Pb2HgSn2Te5 (P4mm)

This crystal was modelled from Pb2CdSn2Te5 (P4mm; itself made from PbTe by substitution) by replacing Cd by Hg.

Method
We optimised the atoms and lattice with plane-wave r2SCAN in VASP, keeping the symmetry. For comparison we relaxed it with PBEsol (VASP) and the machine-learned potential PET-MAD-S 1.6.

Computing times, on virtual CPUs of a shared AMD EPYC server
Method | k-points | One run
r2SCAN (VASP) | 7×7×2 | not given
r2SCAN (GPAW) | 7×7×2 | 15 min on 8 CPUs
PBEsol (VASP) | 7×7×2 | not given
SCAN (VASP) | 7×7×2 | not given
PET-MAD-S 1.6 | n/a | under 1 s on 1 CPU
One run is the wall time to compute the 10-atom cell from scratch, at fixed geometry with those k-points, plus any analysis of its bands, orbitals and charges, which differs between methods.

A machine-learned potential finds that this structure, once disturbed, distorts and gains at least 7 meV per atom. The density of states is a broadened average over interpolated bands, and can be 20% or more from the value at the Fermi level itself.

Structure
The crystal is tetragonal (P4mm). Its primitive cell in JSON:
{"lattice_angstrom": [[4.4483, 0.0, 0.0], [0.0, 4.4483, 0.0], [0.0, 0.0, 16.0492]], "species": ["Hg", "Sn", "Sn", "Te", "Te", "Te", "Te", "Te", "Pb", "Pb"], "fractional": [[0.0, 0.0, 0.3712], [0.0, 0.0, 0.5507], [0.0, 0.0, 0.7488], [0.5, 0.5, 0.1386], [0.5, 0.5, 0.3431], [0.5, 0.5, 0.5391], [0.5, 0.5, 0.737], [0.5, 0.5, 0.9337], [0.0, 0.0, 0.9592], [0.0, 0.0, 0.1786]]}

Properties
Method | Formation energy (eV/atom) | Volume per atom (Å³) | Density of states at E_F (states/eV per atom)
r2SCAN | −0.153 | 31.76 | 0.27
PBEsol | −0.145 | 30.43 | 0.31
PET-MAD-S 1.6 | −0.176 | 32.18 | n/a

It has no band gap in r2SCAN.

Stability
At 0 K, PET-MAD-S 1.6 finds it unstable, with imaginary vibration at the zone centre (down to 41i cm⁻¹).